Computed properties of Ti2Pt2Ag2InAl (P-4m2)

This crystal was built from Ti2Pt2Cu2InAl (P-4m2) by replacing Cu by Ag.

Method
The geometry is from r2SCAN (500 eV cutoff) under symmetry constraints. Values from the hybrid HSE06 and PBEsol follow a separate relaxation.

Computing times, on virtual CPUs of a shared Intel Xeon server
Method | k-points | One run
r2SCAN | 8×8×6 | 3.2 min on 1 CPU
PBEsol | 8×8×6 | 91 s on 1 CPU
r2SCAN (second run) | 8×8×6 | 72 s on 1 CPU
HSE06 | 7×7×5 | 1.8 min on 6 CPUs
One run is the wall time to compute the 8-atom cell from scratch, at fixed geometry with those k-points, plus any analysis of its bands, orbitals and charges, which differs between methods.

HSE06 tends to make a metal's bands too wide and its moments too large, so a GGA is often nearer to measurement. The density of states is a broadened average over interpolated bands, and can be 20% or more from the value at the Fermi level itself.

Structure
The crystal is tetragonal (P-4m2). Its primitive cell in extended XYZ format, in Å:
8
Lattice="4.4176 0 0 0 4.4176 0 0 0 6.7098" pbc="T T T"
Al 0 0 3.355
Ti 0 0 0
Ti 2.209 2.209 3.355
Ag 0 2.209 4.96
Ag 2.209 0 1.75
In 2.209 2.209 0
Pt 0 2.209 1.841
Pt 2.209 0 4.869

Properties
Property | Method and value
Formation energy (eV/atom) | r2SCAN gives −0.550, HSE06 gives −0.582, PBEsol gives −0.524
Volume per atom (Å³) | r2SCAN gives 16.37, HSE06 gives 16.32, PBEsol gives 16.08
Bulk modulus (GPa) | PBEsol gives 160
Density of states at E_F (states/eV per atom) | r2SCAN gives 0.45, HSE06 gives 0.31, PBEsol gives 0.48
Shear modulus (GPa) | PBEsol gives 37
Debye temperature from elasticity (K) | PBEsol gives 247

It has no band gap in r2SCAN, and the states at the Fermi level are mainly Ti d. It has none in HSE06 either.

Stability
At 0 K, r2SCAN finds no imaginary vibration at the zone centre, though the machine-learned potential MACE-MPA-0 finds it unstable, with imaginary vibration in a supercell of 64 atoms (down to 38i cm⁻¹).